Orthorhombic NbAlCo2 from first principles

NbAlCo2 was derived from NbIrCo2 (Amm2) by replacing Ir by Al.

Method
PBEsol: plane-wave DFT (VASP), gave the structure
PET-OMat-S: machine-learned potential, relaxed for itself

Computing times, on virtual CPUs of a shared Intel Xeon server
Method | k-points | One run
PBEsol (VASP) | 9×8×8 | 3.2 min on 4 CPUs
RPA@r2SCAN (VASP) | n/a | 1.9 h on 16 CPUs
PET-OMat-S | n/a | under 1 s on 1 CPU
One run is the wall time to compute the 8-atom cell from scratch, at fixed geometry with those k-points, plus any analysis of its bands, orbitals and charges, which differs between methods. The RPA's time for a cell covers about twenty starts of its program, on the primitive cell and several k-meshes, which count as one run.

The density of states is a broadened average over interpolated bands, and can be 20% or more from the value at the Fermi level itself. The spins were started parallel, and another order may lie lower.

Structure
The crystal is orthorhombic, Amm2 (No. 38), with a = 4.153 Å, b = 5.292 Å, c = 9.282 Å. Its sites are Co 2a (0, 0, 0.489), 2b (1/2, 0, 0.155), 4d (0, 0.253, 0.254); Nb 2a (0, 0, 0.024), 2b (1/2, 0, 0.647); Al 4e (1/2, 0.238, 0.394).

Stability
At 0 K, PET-OMat-S finds no imaginary vibration in a supercell of 64 atoms. The RPA's numerical error is about 5 meV per atom in a crystal with a clear gap and 15 in one without, or at times three times that, so it doesn't resolve smaller differences. Its formation energies count from magnetic elements whose own energies can be 0.1 to 0.2 eV per atom off. In RPA@r2SCAN (VASP), at the PBEsol geometry and so with some strain energy, this crystal's formation energy from the elements is −0.186 eV/atom.

Properties
Property | PBEsol | PET-OMat-S
Formation energy (eV/atom) | −0.269 | −0.233
Spin moment per atom (μB) | 0.06 | n/a
Volume per atom (Å³) | 12.75 | 13.29
Bulk modulus (GPa) | n/a | 173
Density of states at E_F (states/eV per atom) | 0.79 | n/a

It has no band gap in PBEsol, and the states at the Fermi level are mainly Co d. r2SCAN-L in the program VASP has no result, as it failed a test of convergence.

Experiment
A sample of this composition has been made, with a cell that fits Fm-3m (quoted by Kandpal, 2006).